Relaxed structures: Mg6Te5Se

Shear strain was applied to Mg6Te5Se between [001] and [010]. The strain is the decrease of the right angle between them, in hundredths of a radian. Indices refer to the conventional cell of the ordered crystal (C2/m). On the cubic axes of the simpler crystal in which Te and Se aren't told apart, [001] is of the type <211> and [010] is of the type <110>. Only the atoms relaxed in the strained cells.

Mg6Te5Se (C2/m), +1.2% shear strain between [001] and [010], relaxed in HSE06:
{"group": "P-1", "cell": {"a": 7.164, "b": 7.168, "c": 7.176, "alpha": 70.54, "beta": 60.17, "gamma": 81.0}, "sites": [["Mg", "2i", 0, 0.7551, 0.2646], ["Mg", "2i", 0.3172, 0.7571, 0.5807], ["Mg", "2i", 0.3173, 0.2432, 0.1019], ["Se", "1b", 0, 0, 0.5], ["Te", "1c", 0, 0.5, 0], ["Te", "2i", 0.3342, 0.0001, 0.8328], ["Te", "2i", 0.3357, 0.5004, 0.3319]]}

Mg6Te5Se (C2/m), +1.2% shear strain between [001] and [010], relaxed in PBEsol:
{"group": "P-1", "cell": {"a": 7.135, "b": 7.14, "c": 7.148, "alpha": 70.53, "beta": 60.17, "gamma": 81.0}, "sites": [["Mg", "2i", 0, 0.7545, 0.2648], ["Mg", "2i", 0.3173, 0.7575, 0.5806], ["Mg", "2i", 0.3173, 0.2428, 0.1021], ["Se", "1b", 0, 0, 0.5], ["Te", "1c", 0, 0.5, 0], ["Te", "2i", 0.3338, 0.0001, 0.833], ["Te", "2i", 0.3374, 0.5004, 0.3311]]}

Mg6Te5Se (C2/m), +1.2% shear strain between [001] and [010], relaxed in r2SCAN:
{"group": "P-1", "cell": {"a": 7.186, "b": 7.19, "c": 7.197, "alpha": 70.54, "beta": 60.18, "gamma": 81.0}, "sites": [["Mg", "2i", 0, 0.2445, 0.7357], ["Mg", "2i", 0.3174, 0.7569, 0.5808], ["Mg", "2i", 0.3175, 0.2435, 0.1016], ["Se", "1b", 0, 0, 0.5], ["Te", "1c", 0, 0.5, 0], ["Te", "2i", 0.3343, 0.0001, 0.8328], ["Te", "2i", 0.3349, 0.5004, 0.3323]]}

Mg6Te5Se (C2/m), +2.4% shear strain between [001] and [010], relaxed in HSE06:
{"group": "P-1", "cell": {"a": 7.151, "b": 7.169, "c": 7.176, "alpha": 70.54, "beta": 60.35, "gamma": 81.59}, "sites": [["Mg", "2i", 0, 0.7551, 0.2646], ["Mg", "2i", 0.3171, 0.7573, 0.5807], ["Mg", "2i", 0.3173, 0.2434, 0.1019], ["Se", "1b", 0, 0, 0.5], ["Te", "1c", 0, 0.5, 0], ["Te", "2i", 0.3342, 0.0002, 0.8327], ["Te", "2i", 0.3356, 0.5008, 0.3317]]}

Mg6Te5Se (C2/m), +2.4% shear strain between [001] and [010], relaxed in PBEsol:
{"group": "P-1", "cell": {"a": 7.123, "b": 7.141, "c": 7.148, "alpha": 70.53, "beta": 60.34, "gamma": 81.58}, "sites": [["Mg", "2i", 0, 0.7545, 0.2648], ["Mg", "2i", 0.3173, 0.7576, 0.5806], ["Mg", "2i", 0.3173, 0.2429, 0.1021], ["Se", "1b", 0, 0, 0.5], ["Te", "1c", 0, 0.5, 0], ["Te", "2i", 0.3338, 0.0002, 0.833], ["Te", "2i", 0.3374, 0.5008, 0.3309]]}

Mg6Te5Se (C2/m), +2.4% shear strain between [001] and [010], relaxed in r2SCAN:
{"group": "P-1", "cell": {"a": 7.173, "b": 7.19, "c": 7.197, "alpha": 70.54, "beta": 60.35, "gamma": 81.59}, "sites": [["Mg", "2i", 0, 0.2445, 0.7357], ["Mg", "2i", 0.3174, 0.7571, 0.5808], ["Mg", "2i", 0.3175, 0.2437, 0.1016], ["Se", "1b", 0, 0, 0.5], ["Te", "1c", 0, 0.5, 0], ["Te", "2i", 0.3343, 0.0002, 0.8327], ["Te", "2i", 0.3349, 0.5008, 0.332]]}

Mg6Te5Se (C2/m), +3.6% shear strain between [001] and [010], relaxed in HSE06:
{"group": "P-1", "cell": {"a": 7.14, "b": 7.169, "c": 7.176, "alpha": 70.54, "beta": 60.52, "gamma": 82.18}, "sites": [["Mg", "2i", 0, 0.7551, 0.2645], ["Mg", "2i", 0.317, 0.7575, 0.5807], ["Mg", "2i", 0.3173, 0.2436, 0.1019], ["Se", "1b", 0, 0, 0.5], ["Te", "1c", 0, 0.5, 0], ["Te", "2i", 0.3342, 0.0003, 0.8326], ["Te", "2i", 0.3356, 0.5013, 0.3314]]}

Mg6Te5Se (C2/m), +3.6% shear strain between [001] and [010], relaxed in PBEsol:
{"group": "P-1", "cell": {"a": 7.111, "b": 7.141, "c": 7.148, "alpha": 70.53, "beta": 60.52, "gamma": 82.17}, "sites": [["Mg", "2i", 0, 0.7545, 0.2647], ["Mg", "2i", 0.3172, 0.7578, 0.5805], ["Mg", "2i", 0.3173, 0.2431, 0.1021], ["Se", "1b", 0, 0, 0.5], ["Te", "1c", 0, 0.5, 0], ["Te", "2i", 0.3337, 0.0002, 0.8329], ["Te", "2i", 0.3374, 0.5011, 0.3306]]}

Mg6Te5Se (C2/m), +3.6% shear strain between [001] and [010], relaxed in r2SCAN:
{"group": "P-1", "cell": {"a": 7.161, "b": 7.191, "c": 7.197, "alpha": 70.53, "beta": 60.52, "gamma": 82.18}, "sites": [["Mg", "2i", 0, 0.2445, 0.7358], ["Mg", "2i", 0.3173, 0.7573, 0.5808], ["Mg", "2i", 0.3175, 0.2438, 0.1016], ["Se", "1b", 0, 0, 0.5], ["Te", "1c", 0, 0.5, 0], ["Te", "2i", 0.3343, 0.0002, 0.8326], ["Te", "2i", 0.3348, 0.5012, 0.3318]]}
